Computed properties of HfTiBi (Pnma)

The starting structure is a calculated one from the Alexandria database (agm002358685).

Method
Structure relaxed by r2SCAN in our DFT code. Also run on that structure: the hybrid HSE06 (our DFT code). Relaxed separately: PBEsol (our DFT code).

Computing times, on virtual CPUs of a shared AMD EPYC server
Method | k-points | One run
r2SCAN (our DFT code) | 4×8×4 | 2.5 min on 1 CPU
r2SCAN (VASP) | 4×8×4 | not given
PBEsol (our DFT code) | 4×8×4 | 90 s on 1 CPU
mTASK (VASP) | 4×8×4 | not given
r2SCAN+SOC (our DFT code) | 4×8×4 | 2.4 min on 6 CPUs
HSE06 (our DFT code) | 4×8×4 | 81 s on 8 CPUs
One run is the wall time to compute the 12-atom cell from scratch, at fixed geometry with those k-points, plus any analysis of its bands, orbitals and charges, which differs between methods.

HSE06 tends to make a metal's bands too wide and its moments too large, so a GGA is often nearer to measurement. The density of states is a broadened average over interpolated bands, and can be 20% or more from the value at the Fermi level itself.

Structure
The crystal is orthorhombic (Pnma). Its primitive cell in POSCAR format:
HfTiBi
1.0
7.2875 0 0
0 3.8539 0
0 0 9.1326
Ti Hf Bi
4 4 4
Direct
0.6295 0.25 0.0532
0.3705 0.75 0.9468
0.8705 0.75 0.5532
0.1295 0.25 0.4468
0.5568 0.25 0.6456
0.4432 0.75 0.3544
0.9432 0.75 0.1456
0.0568 0.25 0.8544
0.7557 0.25 0.3475
0.2443 0.75 0.6525
0.7443 0.75 0.8475
0.2557 0.25 0.1525

Stability
At 0 K, PBEsol finds no imaginary vibration at the zone centre.

Properties
Formation energy (eV/atom): r2SCAN gives −0.200, PBEsol gives −0.201
Volume per atom (Å³): r2SCAN gives 21.37, PBEsol gives 20.85
Bulk modulus (GPa): PBEsol gives 113
Density of states within 0.4 eV of E_F (states/eV per atom): r2SCAN gives 0.73, HSE06 gives 0.51, PBEsol gives 0.81
Shear modulus (GPa): PBEsol gives 50
Debye temperature from elasticity (K): PBEsol gives 252

It has no band gap in r2SCAN, and the states at the Fermi level are mainly Ti d and Hf d. It has none in HSE06 either.